Relaxed structures: Mg6GaSn

In Mg6GaSn, one Sn atom in 8 was replaced by Al, Ge or As. All runs used one cell of 64 atoms, in which the atoms and the lattice relaxed.

Mg6GaSn (P4/mmm), relaxed in PBEsol:
{"group": "P4/mmm", "cell": {"a": 4.382, "c": 8.767}, "sites": [["Ga", "1c", 0.5, 0.5, 0], ["Mg", "1a", 0, 0, 0], ["Mg", "1b", 0, 0, 0.5], ["Mg", "4i", 0, 0.5, 0.2406], ["Sn", "1d", 0.5, 0.5, 0.5]]}

Al substituting for Sn in Mg6GaSn (P4/mmm), 1 in 8, relaxed in r2SCAN:
{"group": "I4/mmm", "cell": {"a": 12.397, "c": 17.521}, "sites": [["Al", "2a", 0, 0, 0], ["Ga", "4d", 0, 0.5, 0.25], ["Ga", "4e", 0, 0, 0.2502], ["Ga", "8f", 0.25, 0.25, 0.25], ["Mg", "8i", 0, 0.2465, 0], ["Mg", "8j", 0, 0.2504, 0.5], ["Mg", "16m", 0.1232, 0.1232, 0.1274], ["Mg", "16m", 0.1251, 0.1251, 0.3703], ["Mg", "16n", 0, 0.2491, 0.2496], ["Mg", "32o", 0.125, 0.3748, 0.1299], ["Sn", "2b", 0, 0, 0.5], ["Sn", "4c", 0, 0.5, 0], ["Sn", "8h", 0.2494, 0.2494, 0.5]]}

Al substituting for Sn in Mg6GaSn (P4/mmm), 1 in 8, relaxed in PBEsol:
{"group": "I4/mmm", "cell": {"a": 12.385, "c": 17.496}, "sites": [["Al", "2a", 0, 0, 0], ["Ga", "4d", 0, 0.5, 0.25], ["Ga", "4e", 0, 0, 0.2501], ["Ga", "8f", 0.25, 0.25, 0.25], ["Mg", "8i", 0, 0.2464, 0], ["Mg", "8j", 0, 0.2503, 0.5], ["Mg", "16m", 0.1233, 0.1233, 0.1274], ["Mg", "16m", 0.1251, 0.1251, 0.3703], ["Mg", "16n", 0, 0.2492, 0.2497], ["Mg", "32o", 0.125, 0.3747, 0.1297], ["Sn", "2b", 0, 0, 0.5], ["Sn", "4c", 0, 0.5, 0], ["Sn", "8h", 0.2495, 0.2495, 0.5]]}

Ge substituting for Sn in Mg6GaSn (P4/mmm), 1 in 8, relaxed in r2SCAN:
{"group": "I4/mmm", "cell": {"a": 12.371, "c": 17.546}, "sites": [["Ga", "4d", 0, 0.5, 0.25], ["Ga", "4e", 0, 0, 0.25], ["Ga", "8f", 0.25, 0.25, 0.25], ["Ge", "2b", 0, 0, 0.5], ["Mg", "8i", 0, 0.2502, 0], ["Mg", "8j", 0, 0.2445, 0.5], ["Mg", "16m", 0.1232, 0.1232, 0.3715], ["Mg", "16m", 0.1252, 0.1252, 0.1301], ["Mg", "16n", 0, 0.2498, 0.2502], ["Mg", "32o", 0.1248, 0.3744, 0.3706], ["Sn", "2a", 0, 0, 0], ["Sn", "4c", 0, 0.5, 0], ["Sn", "8h", 0.2496, 0.2496, 0.5]]}

Ge substituting for Sn in Mg6GaSn (P4/mmm), 1 in 8, relaxed in PBEsol:
{"group": "I4/mmm", "cell": {"a": 12.366, "c": 17.499}, "sites": [["Ga", "4d", 0, 0.5, 0.25], ["Ga", "4e", 0, 0, 0.2499], ["Ga", "8f", 0.25, 0.25, 0.25], ["Ge", "2b", 0, 0, 0.5], ["Mg", "8i", 0, 0.2503, 0], ["Mg", "8j", 0, 0.245, 0.5], ["Mg", "16m", 0.1232, 0.1232, 0.3719], ["Mg", "16m", 0.1251, 0.1251, 0.1298], ["Mg", "16n", 0, 0.2496, 0.2502], ["Mg", "32o", 0.1249, 0.3745, 0.3706], ["Sn", "2a", 0, 0, 0], ["Sn", "4c", 0, 0.5, 0], ["Sn", "8h", 0.2498, 0.2498, 0.5]]}

As substituting for Sn in Mg6GaSn (P4/mmm), 1 in 8, relaxed in r2SCAN:
{"group": "I4/mmm", "cell": {"a": 12.362, "c": 17.563}, "sites": [["As", "2b", 0, 0, 0.5], ["Ga", "4d", 0, 0.5, 0.25], ["Ga", "4e", 0, 0, 0.2507], ["Ga", "8f", 0.25, 0.25, 0.25], ["Mg", "8i", 0, 0.2502, 0], ["Mg", "8j", 0, 0.2442, 0.5], ["Mg", "16m", 0.1241, 0.1241, 0.3693], ["Mg", "16m", 0.1254, 0.1254, 0.1306], ["Mg", "16n", 0, 0.2512, 0.2499], ["Mg", "32o", 0.1247, 0.3743, 0.3709], ["Sn", "2a", 0, 0, 0], ["Sn", "4c", 0, 0.5, 0], ["Sn", "8h", 0.2483, 0.2483, 0.5]]}

As substituting for Sn in Mg6GaSn (P4/mmm), 1 in 8, relaxed in PBEsol:
{"group": "I4/mmm", "cell": {"a": 12.349, "c": 17.548}, "sites": [["As", "2b", 0, 0, 0.5], ["Ga", "4d", 0, 0.5, 0.25], ["Ga", "4e", 0, 0, 0.2505], ["Ga", "8f", 0.25, 0.25, 0.25], ["Mg", "8i", 0, 0.2503, 0], ["Mg", "8j", 0, 0.2449, 0.5], ["Mg", "16m", 0.1239, 0.1239, 0.3703], ["Mg", "16m", 0.1252, 0.1252, 0.1302], ["Mg", "16n", 0, 0.2506, 0.25], ["Mg", "32o", 0.1248, 0.3743, 0.3709], ["Sn", "2a", 0, 0, 0], ["Sn", "4c", 0, 0.5, 0], ["Sn", "8h", 0.2487, 0.2487, 0.5]]}
